Trigonal Cd3Hf2SnO9 from first principles

Cd3Hf2SnO9 was derived from Pb3Hf2SnO9 (P3m1; itself made from Pb3Zr2TiO9 by substitution) by replacing Pb by Cd.

How was it computed?
Structure relaxed by PBEsol in the program VASP. Also run on that structure: the hybrid HSE06@PBE (GPAW) and r2SCAN (VASP). Relaxed separately: the machine-learned potential MACE-MPA-0.

Computing times, on virtual CPUs of a shared server
Method | k-points | One run
PBEsol (VASP) | 5×5×4 | not given
r2SCAN (VASP) | 5×5×4 | not given
HSE06@PBE (GPAW) | 3×3×2 | 5.4 min on 4 CPUs
MACE-MPA-0 | n/a | under 1 s on 1 CPU
One run is the wall time to compute the 15-atom cell from scratch, at fixed geometry with those k-points, plus any analysis of its bands, orbitals and charges, which differs between methods.

A machine-learned potential finds that this structure, once disturbed, distorts and gains at least 164 meV per atom.

Where are the atoms?
Trigonal, P3m1 (No. 156), with a = 5.684 Å, c = 7.296 Å
O 3d (0.5064, 0.0128, 0.482), 3d (0.3205, 0.1603, 0.818), 3d (0.1742, 0.3485, 0.150)
Sn 1b (1/3, 2/3, 0.338)
Hf 1c (2/3, 1/3, 0.673), 1a (0, 0, 0.008)
Cd 1b (1/3, 2/3, 0.913), 1c (2/3, 1/3, 0.250), 1a (0, 0, 0.582)

Hf has 6 O at 2.00 to 2.11 Å; Cd has 3 O at 2.32 to 2.34 Å; Sn has 6 O at 2.00 to 2.08 Å.

What does the calculation predict?
Property | PBEsol | HSE06@PBE | MACE-MPA-0 | r2SCAN
Band gap (eV) | 0.19 | 1.67 | n/a | 0.71
Formation energy (eV/atom) | −2.012 | n/a | −2.094 | n/a
Volume per atom (Å³) | 13.61 | n/a | 13.83 | n/a

What is known of its stability?
At 0 K, MACE-MPA-0 finds it unstable, with imaginary vibration at the zone centre (down to 237i cm⁻¹).